AgGa2S3I (Cm)

The starting structure is a calculated one, made by putting other elements into a structure from the Materials Project or the Crystallography Open Database and relaxing it with the learned potential PET-OMat.

How was it computed?
HSE06: hybrid DFT (our DFT code), gave the structure
r2SCAN: meta-GGA DFT (our DFT code), relaxed for itself
r2SCAN+SOC: meta-GGA DFT (our DFT code), relaxed for itself

Computing times, on virtual CPUs of a shared AMD EPYC server
Method | k-points | One run
HSE06 (our DFT code) | 6×6×3 | 1.8 min on 2 CPUs
r2SCAN (our DFT code) | 7×7×3 | 89 s on 1 CPU
r2SCAN+SOC (our DFT code) | 7×7×3 | 74 s on 2 CPUs
TASK (GPAW) | 7×7×3 | not given
DD-r2SCANH (VASP) | 4×4×2 | not given
One run is the wall time to compute the 7-atom cell from scratch, at fixed geometry with those k-points, plus any analysis of its bands, orbitals and charges, which differs between methods. One run of DD-r2SCANH (VASP) leaves out the run for its permittivity. Semilocal runs correct the energies, forces and stresses of HSE06 (our DFT code) for a coarse k-mesh, and a single run's time leaves them out.

The formation energy's elemental references include the I2 molecule and the S8 molecule.

Where are the atoms?
Monoclinic, Cm (No. 8), with a = 12.911 Å, b = 3.757 Å, c = 7.334 Å, β = 98.8°
S 2a (0.4412, 0, 0.756), 2a (0.6961, 0, 0.539), 2a (0.9592, 0, 0.322)
Ga 2a (0.2635, 0, 0.704), 2a (0.5109, 0, 0.487)
Ag 2a (0.0000, 0, 0.997)
I 2a (0.2232, 0, 0.034)

Ag has 1 I at 2.85 and 3 S at 2.51 to 2.61 Å.

What does the calculation predict?
Method | Band gap (eV) | Formation energy (eV/atom) | Volume per atom (Å³) | Harmonic-mean electron mass (m_e)
HSE06 | 2.10 | −0.669 | 25.12 | n/a
r2SCAN | 1.51 | −0.696 | 24.75 | 0.241
r2SCAN+SOC | 1.48 | −0.693 | 24.74 | 0.240

Local-orbital LDA in the program CP2K disagrees on the band gap, giving 0.81 eV. WC in the program ABINIT disagrees on the band gap, giving 0.89 eV.

What is known of its stability?
At 0 K, HSE06 finds no imaginary vibration at the zone centre.